Relaxed structures: La2AgCu3

In La2AgCu3, one Ag atom in 6 was replaced by Pd or Au. All runs used one cell of 36 atoms, in which the atoms and the lattice relaxed.

La2AgCu3 (Fmmm), relaxed in r2SCAN:
{"group": "Fmmm", "cell": {"a": 7.758, "b": 8.834, "c": 15.272}, "sites": [["Ag", "8i", 0, 0, 0.3336], ["Cu", "8i", 0, 0, 0.1617], ["Cu", "16m", 0, 0.2419, 0.0809], ["La", "8f", 0.25, 0.25, 0.25], ["La", "8g", 0.2467, 0, 0]]}

La2AgCu3 (Fmmm), relaxed in PBEsol:
{"group": "Fmmm", "cell": {"a": 7.545, "b": 8.769, "c": 15.167}, "sites": [["Ag", "8i", 0, 0, 0.3336], ["Cu", "8i", 0, 0, 0.162], ["Cu", "16m", 0, 0.2425, 0.081], ["La", "8f", 0.25, 0.25, 0.25], ["La", "8g", 0.2471, 0, 0]]}

Pd substituting for Ag in La2AgCu3 (Fmmm), 1 in 6, relaxed in r2SCAN:
{"group": "Fmm2", "cell": {"a": 8.801, "b": 23.277, "c": 15.248}, "sites": [["Ag", "4a", 0, 0, 0.0001], ["Ag", "8c", 0, 0.1661, 0.1663], ["Ag", "8c", 0, 0.1665, 0.4995], ["Cu", "4a", 0, 0, 0.1722], ["Cu", "4a", 0, 0, 0.496], ["Cu", "8c", 0, 0.1647, 0.9947], ["Cu", "8c", 0, 0.1685, 0.6714], ["Cu", "8d", 0.2416, 0, 0.4144], ["Cu", "8d", 0.2435, 0, 0.2524], ["Cu", "16e", 0.2416, 0.1655, 0.9141], ["Cu", "16e", 0.2422, 0.1672, 0.7524], ["La", "8b", 0.25, 0.25, 0.0823], ["La", "8c", 0, 0.0821, 0.3334], ["La", "8c", 0, 0.0828, 0.8295], ["La", "8c", 0, 0.2485, 0.8338], ["La", "16e", 0.2441, 0.0818, 0.586], ["Pd", "4a", 0, 0, 0.6667]]}

Pd substituting for Ag in La2AgCu3 (Fmmm), 1 in 6, relaxed in PBEsol:
{"group": "Fmm2", "cell": {"a": 8.733, "b": 22.663, "c": 15.142}, "sites": [["Ag", "4a", 0, 0, 0], ["Ag", "8c", 0, 0.1663, 0.4996], ["Ag", "8c", 0, 0.1664, 0.1663], ["Cu", "4a", 0, 0, 0.1718], ["Cu", "4a", 0, 0, 0.4961], ["Cu", "8c", 0, 0.1641, 0.9951], ["Cu", "8c", 0, 0.1688, 0.6711], ["Cu", "8d", 0.2422, 0, 0.4145], ["Cu", "8d", 0.2438, 0, 0.2523], ["Cu", "16e", 0.2422, 0.1651, 0.9142], ["Cu", "16e", 0.2428, 0.1676, 0.7523], ["La", "8b", 0.25, 0.25, 0.0819], ["La", "8c", 0, 0.0823, 0.3332], ["La", "8c", 0, 0.0828, 0.8292], ["La", "8c", 0, 0.2486, 0.8343], ["La", "16e", 0.2443, 0.0819, 0.5861], ["Pd", "4a", 0, 0, 0.6666]]}

Au substituting for Ag in La2AgCu3 (Fmmm), 1 in 6, relaxed in r2SCAN:
{"group": "Fmm2", "cell": {"a": 8.828, "b": 23.281, "c": 15.265}, "sites": [["Ag", "4a", 0, 0, 0.3332], ["Ag", "8c", 0, 0.1666, 0.5001], ["Ag", "8c", 0, 0.1667, 0.833], ["Au", "4a", 0, 0, 0.0001], ["Cu", "4a", 0, 0, 0.5053], ["Cu", "4a", 0, 0, 0.828], ["Cu", "8c", 0, 0.1661, 0.3283], ["Cu", "8c", 0, 0.1676, 0.0049], ["Cu", "8d", 0.2416, 0, 0.586], ["Cu", "8d", 0.2417, 0, 0.7476], ["Cu", "16e", 0.2418, 0.1663, 0.2475], ["Cu", "16e", 0.2419, 0.167, 0.0857], ["La", "8b", 0.25, 0.25, 0.4163], ["La", "8c", 0, 0.0822, "2/3"], ["La", "8c", 0, 0.0839, 0.1652], ["La", "8c", 0, 0.2487, 0.1669], ["La", "16e", 0.2479, 0.0829, 0.9177]]}

Au substituting for Ag in La2AgCu3 (Fmmm), 1 in 6, relaxed in PBEsol:
{"group": "Fmm2", "cell": {"a": 8.762, "b": 22.647, "c": 15.163}, "sites": [["Ag", "4a", 0, 0, 0.3332], ["Ag", "8c", 0, 0.1666, 0.8331], ["Ag", "8c", 0, 0.1667, 0.5001], ["Au", "4a", 0, 0, 0.0001], ["Cu", "4a", 0, 0, 0.5049], ["Cu", "4a", 0, 0, 0.8282], ["Cu", "8c", 0, 0.166, 0.3286], ["Cu", "8c", 0, 0.1677, 0.0046], ["Cu", "8d", 0.2421, 0, 0.5859], ["Cu", "8d", 0.2424, 0, 0.7477], ["Cu", "16e", 0.2425, 0.1663, 0.2476], ["Cu", "16e", 0.2426, 0.1671, 0.0856], ["La", "8b", 0.25, 0.25, 0.4162], ["La", "8c", 0, 0.0823, 0.6666], ["La", "8c", 0, 0.0839, 0.1652], ["La", "8c", 0, 0.2489, 0.167], ["La", "16e", 0.2481, 0.0829, 0.9177]]}
